Relaxed structures: LaTi2TaO8

In LaTi2TaO8, one Ti atom in 6 (site 1 of 2) was replaced by Ga or Sb. All runs used one cell of 36 atoms, in which the atoms and the lattice relaxed.

Ga substituting for Ti (site 1 of 2) in LaTi2TaO8 (I-4m2), 1 in 6, spin-polarized, relaxed in PBE (VASP):
{"group": "I-4m2", "cell": {"a": 7.055, "c": 19.322}, "sites": [["Ga", "2a", 0, 0, 0], ["La", "2b", 0, 0, 0.5], ["La", "4e", 0, 0, 0.1641], ["O", "8i", 0, 0.209, 0.6104], ["O", "8i", 0, 0.2104, 0.2767], ["O", "8i", 0, 0.2156, 0.9426], ["O", "8i", 0, 0.3274, 0.8195], ["O", "8i", 0, 0.3281, 0.4863], ["O", "8i", 0, 0.3289, 0.1542], ["Ta", "2c", 0, 0.5, 0.25], ["Ta", "4f", 0, 0.5, 0.5806], ["Ti", "2d", 0, 0.5, 0.75], ["Ti", "4e", 0, 0, 0.333], ["Ti", "4f", 0, 0.5, 0.0841]]}

Sb substituting for Ti (site 1 of 2) in LaTi2TaO8 (I-4m2), 1 in 6, spin-polarized, relaxed in PBE (VASP):
{"group": "I-4m2", "cell": {"a": 7.121, "c": 19.408}, "sites": [["La", "2b", 0, 0, 0.5], ["La", "4e", 0, 0, 0.1705], ["O", "8i", 0, 0.2092, 0.278], ["O", "8i", 0, 0.2097, 0.6107], ["O", "8i", 0, 0.2199, 0.9371], ["O", "8i", 0, 0.3285, 0.4858], ["O", "8i", 0, 0.3287, 0.8191], ["O", "8i", 0, 0.3287, 0.1548], ["Sb", "2a", 0, 0, 0], ["Ta", "2c", 0, 0.5, 0.25], ["Ta", "4f", 0, 0.5, 0.5861], ["Ti", "2d", 0, 0.5, 0.75], ["Ti", "4e", 0, 0, 0.3341], ["Ti", "4f", 0, 0.5, 0.084]]}
